Relaxed structures: TaGa3

In TaGa3, every Ta atom was replaced by Ti or Nb. Each began in the structure of TaGa3, and the atoms and the lattice relaxed within its symmetry.

TaGa3 (I4/mmm), relaxed in r2SCAN (our DFT code):
{"group": "I4/mmm", "cell": {"a": 3.789, "c": 8.666}, "sites": [["Ga", "2b", 0, 0, 0.5], ["Ga", "4d", 0, 0.5, 0.25], ["Ta", "2a", 0, 0, 0]]}

TaGa3 (I4/mmm), relaxed in optB88-vdW (SIESTA):
{"group": "I4/mmm", "cell": {"a": 3.844, "c": 8.832}, "sites": [["Ga", "2b", 0, 0, 0.5], ["Ga", "4d", 0, 0.5, 0.25], ["Ta", "2a", 0, 0, 0]]}

TiGa3 (I4/mmm), relaxed in optB88-vdW (SIESTA):
{"group": "I4/mmm", "cell": {"a": 3.812, "c": 8.906}, "sites": [["Ga", "2b", 0, 0, 0.5], ["Ga", "4d", 0, 0.5, 0.25], ["Ti", "2a", 0, 0, 0]]}

NbGa3 (I4/mmm), relaxed in optB88-vdW (SIESTA):
{"group": "I4/mmm", "cell": {"a": 3.841, "c": 8.878}, "sites": [["Ga", "2b", 0, 0, 0.5], ["Ga", "4d", 0, 0.5, 0.25], ["Nb", "2a", 0, 0, 0]]}
